Relaxed structures: Na2PdSe2

Films of Na2PdSe2 with (100) faces were cut to different thicknesses. Each has the bulk's composition, and bare surfaces. The in-plane lattice was held at the bulk's, and all atoms relaxed.

The (100) surface of Na2PdSe2 (Cmc21), 3.7 Å film, relaxed in PBEsol:
20
Lattice="11.2445 0 0 0 10.6876 0 0 0 14.8469" pbc="T T F"
Se 5.315 0.73 6.379
Se 10.938 9.957 6.379
Na 9.782 2.845 6.468
Na 4.16 7.843 6.468
Na 6.394 4.171 6.594
Na 0.771 6.517 6.594
Se 1.581 3.697 7.039
Se 7.203 6.991 7.039
Pd 9.087 0.252 7.424
Pd 3.464 5.091 7.423
Pd 9.087 5.596 7.423
Pd 3.464 10.435 7.424
Se 7.203 1.647 7.808
Se 1.581 9.04 7.808
Na 0.771 1.173 8.253
Na 6.394 9.515 8.253
Na 4.16 2.499 8.379
Na 9.782 8.189 8.379
Se 10.938 4.614 8.468
Se 5.315 6.074 8.468

The (100) surface of Na2PdSe2 (Cmc21), 3.7 Å film, relaxed in r2SCAN:
20
Lattice="11.3202 0 0 0 10.7065 0 0 0 14.8469" pbc="T T F"
Se 5.359 0.751 6.362
Se 11.019 9.956 6.362
Na 9.85 2.847 6.483
Na 4.19 7.859 6.483
Na 6.435 4.187 6.61
Na 0.775 6.519 6.61
Se 1.58 3.704 7.032
Se 7.241 7.003 7.032
Pd 9.15 0.248 7.408
Pd 3.49 5.106 7.439
Pd 9.15 5.601 7.439
Pd 3.49 10.459 7.408
Se 7.241 1.649 7.815
Se 1.58 9.057 7.815
Na 0.775 1.166 8.237
Na 6.435 9.541 8.237
Na 4.19 2.506 8.364
Na 9.85 8.201 8.364
Se 11.019 4.603 8.485
Se 5.359 6.104 8.485

The (100) surface of Na2PdSe2 (Cmc21), 5.5 Å film, relaxed in PBEsol:
30
Lattice="11.2445 0 0 0 10.6876 0 0 0 16.6937" pbc="T T F"
Na 5.508 4.521 6.396
Se 8.409 5.008 6.392
Se 2.787 5.68 6.392
Na 11.13 6.166 6.396
Na 8.487 2.113 6.483
Na 2.865 8.575 6.483
Se 11.116 3.368 6.608
Se 5.494 7.32 6.608
Pd 4.293 1.354 6.911
Pd 9.915 9.334 6.911
Se 2.807 0.167 8.347
Na 0.033 1.01 8.347
Se 5.959 2.223 8.347
Na 2.368 3.52 8.347
Pd 9.681 4.246 8.347
Pd 4.058 6.441 8.347
Na 7.99 7.167 8.347
Se 0.336 8.464 8.347
Na 5.655 9.677 8.347
Se 8.429 10.52 8.347
Pd 4.293 1.354 9.782
Pd 9.915 9.334 9.782
Se 11.116 3.368 10.086
Se 5.494 7.32 10.086
Na 8.487 2.113 10.21
Na 2.865 8.575 10.21
Na 5.508 4.521 10.298
Se 8.409 5.008 10.302
Se 2.787 5.68 10.302
Na 11.13 6.166 10.298

The (100) surface of Na2PdSe2 (Cmc21), 5.5 Å film, relaxed in r2SCAN:
30
Lattice="11.3202 0 0 0 10.7065 0 0 0 16.6937" pbc="T T F"
Na 5.633 4.732 6.36
Se 8.54 4.997 6.373
Se 2.88 5.709 6.373
Na 11.293 5.974 6.36
Na 8.449 2.083 6.541
Na 2.789 8.624 6.541
Se 11.166 3.155 6.619
Se 5.506 7.552 6.619
Pd 4.295 1.525 6.893
Pd 9.955 9.182 6.893
Se 2.875 0.261 8.347
Na 0.035 0.81 8.347
Se 5.941 2.45 8.347
Na 2.336 3.569 8.347
Pd 9.77 4.158 8.347
Pd 4.11 6.548 8.347
Na 7.996 7.137 8.347
Se 0.281 8.257 8.347
Na 5.695 9.896 8.347
Se 8.535 10.445 8.347
Pd 4.295 1.525 9.801
Pd 9.955 9.182 9.801
Se 11.166 3.155 10.075
Se 5.506 7.552 10.075
Na 8.449 2.083 10.153
Na 2.789 8.624 10.153
Na 5.633 4.732 10.334
Se 8.54 4.997 10.321
Se 2.88 5.709 10.321
Na 11.293 5.974 10.334

The (100) surface of Na2PdSe2 (Cmc21), 7.4 Å film, relaxed in PBEsol:
40
Lattice="11.2445 0 0 0 10.6876 0 0 0 18.5406" pbc="T T F"
Na 5.515 4.531 6.23
Na 11.138 6.157 6.23
Na 8.094 1.672 6.467
Se 10.942 3.24 6.507
Se 5.32 7.447 6.507
Na 2.472 9.016 6.467
Se 8.816 4.468 6.563
Se 3.194 6.219 6.563
Pd 4.39 1.759 7.033
Pd 10.013 8.928 7.033
Se 2.668 0.591 8.124
Se 8.291 10.097 8.124
Na 11.064 0.691 8.189
Na 5.442 9.997 8.189
Se 6.074 2.704 8.318
Na 2.434 3.724 8.326
Na 8.057 6.964 8.326
Se 0.452 7.984 8.318
Pd 9.94 3.723 8.69
Pd 4.318 6.965 8.69
Pd 4.318 1.621 9.851
Pd 9.94 9.067 9.851
Na 8.057 1.62 10.214
Se 0.452 2.64 10.222
Se 6.074 8.048 10.222
Na 2.434 9.068 10.214
Na 5.442 4.653 10.352
Se 8.291 4.753 10.417
Se 2.668 5.934 10.417
Na 11.064 6.035 10.352
Pd 10.013 3.585 11.508
Pd 4.39 7.103 11.508
Se 3.194 0.875 11.978
Se 5.32 2.103 12.033
Se 10.942 8.584 12.033
Se 8.816 9.812 11.978
Na 2.472 3.672 12.074
Na 8.094 7.016 12.074
Na 11.138 0.813 12.31
Na 5.515 9.875 12.31

The (100) surface of Na2PdSe2 (Cmc21), 7.4 Å film, relaxed in r2SCAN:
40
Lattice="11.3202 0 0 0 10.7065 0 0 0 18.5406" pbc="T T F"
Na 5.646 4.522 6.257
Na 11.307 6.185 6.257
Se 10.845 3.324 6.396
Se 5.185 7.382 6.396
Na 8.121 1.845 6.518
Se 8.833 4.676 6.452
Se 3.173 6.031 6.452
Na 2.46 8.862 6.518
Pd 4.464 1.736 6.985
Pd 10.124 8.971 6.985
Se 2.751 0.477 8.06
Na 11.208 0.713 8.08
Na 5.548 9.994 8.08
Se 8.411 10.23 8.06
Se 6.028 2.696 8.417
Na 2.558 3.654 8.385
Na 8.218 7.053 8.385
Se 0.368 8.011 8.417
Pd 9.956 3.852 8.655
Pd 4.296 6.854 8.655
Pd 4.296 1.501 9.886
Pd 9.956 9.206 9.886
Se 0.368 2.658 10.124
Se 6.028 8.049 10.124
Na 8.218 1.699 10.155
Na 2.558 9.007 10.155
Na 5.548 4.641 10.461
Se 8.411 4.876 10.48
Se 2.751 5.83 10.48
Na 11.208 6.066 10.461
Pd 10.124 3.618 11.556
Pd 4.464 7.089 11.556
Na 2.46 3.509 12.022
Na 8.121 7.198 12.022
Se 3.173 0.677 12.089
Se 5.185 2.029 12.144
Se 10.845 8.678 12.144
Se 8.833 10.029 12.089
Na 11.307 0.831 12.283
Na 5.646 9.875 12.283
